Crystal record: PbHg2ZnTeS3 (Pmm2)

This crystal was built from CdHg2ZnTe4 (Pmm2; itself made from MgCdTe2 by substitution) by replacing Cd by Pb, then replacing 75% of the Te by S in an ordered pattern.

The geometry is from r2SCAN (our DFT code, 500 eV cutoff) under symmetry constraints. Single-point runs followed with the hybrid HSE06 (VASP). Values from PBEsol (our DFT code) follow a separate relaxation.

Computing times, on virtual CPUs of a shared AMD EPYC server
Method | k-points | One run
r2SCAN (our DFT code) | 5×3×4 | 45 s on 1 CPU
PBEsol (our DFT code) | 5×3×4 | 25 s on 1 CPU
SCAN (GPAW) | 5×3×4 | not given
HSE06 (VASP) | 3×2×2 | not given
PBE0 (our DFT code) | 4×2×3 | 1.7 min on 1 CPU
One run is the wall time to compute the 8-atom cell from scratch, at fixed geometry with those k-points, plus any analysis of its bands, orbitals and charges, which differs between methods. Semilocal runs correct the energies, forces and stresses of PBE0 (our DFT code) for a coarse k-mesh, and a single run's time leaves them out.

Spin-orbit coupling is left out of the properties listed below, though the crystal holds Hg, Pb and Te. The formation energy's elemental references include the S8 molecule.

data_PbHg2ZnTeS3
_symmetry_space_group_name_H-M 'Pmm2'
_symmetry_Int_Tables_number 25
_cell_length_a 4.276
_cell_length_b 8.917
_cell_length_c 6.007
_cell_angle_alpha 90
_cell_angle_beta 90
_cell_angle_gamma 90
loop_
_atom_site_label
_atom_site_fract_x
_atom_site_fract_y
_atom_site_fract_z
Zn1 0 0.5 0.0584
Pb1 0 0 0.983
S1 0.5 0 0.6836
S2 0 0.2755 0.2483
Te1 0.5 0.5 0.7973
Hg1 0.5 0.2647 0.4906

Method | Band gap (eV) | Formation energy (eV/atom) | Volume per atom (Å³) | Harmonic-mean electron mass (m_e)
r2SCAN | 1.22 | −0.410 | 28.63 | 0.280
HSE06 | 1.79 | n/a | n/a | n/a
PBEsol | 0.89 | −0.314 | 27.90 | 0.255

In r2SCAN the gap is indirect; the valence edge is mainly Te p and S p; the conduction edge is mainly Hg s and Pb p. PBE0 typically makes a semiconductor's gap 0.5 eV too wide. The hybrid PBE0 in our DFT code disagrees on the band gap, giving 2.40 eV.

At 0 K, r2SCAN finds no imaginary vibration at the zone centre, though PBEsol finds almost no stiffness against one strain.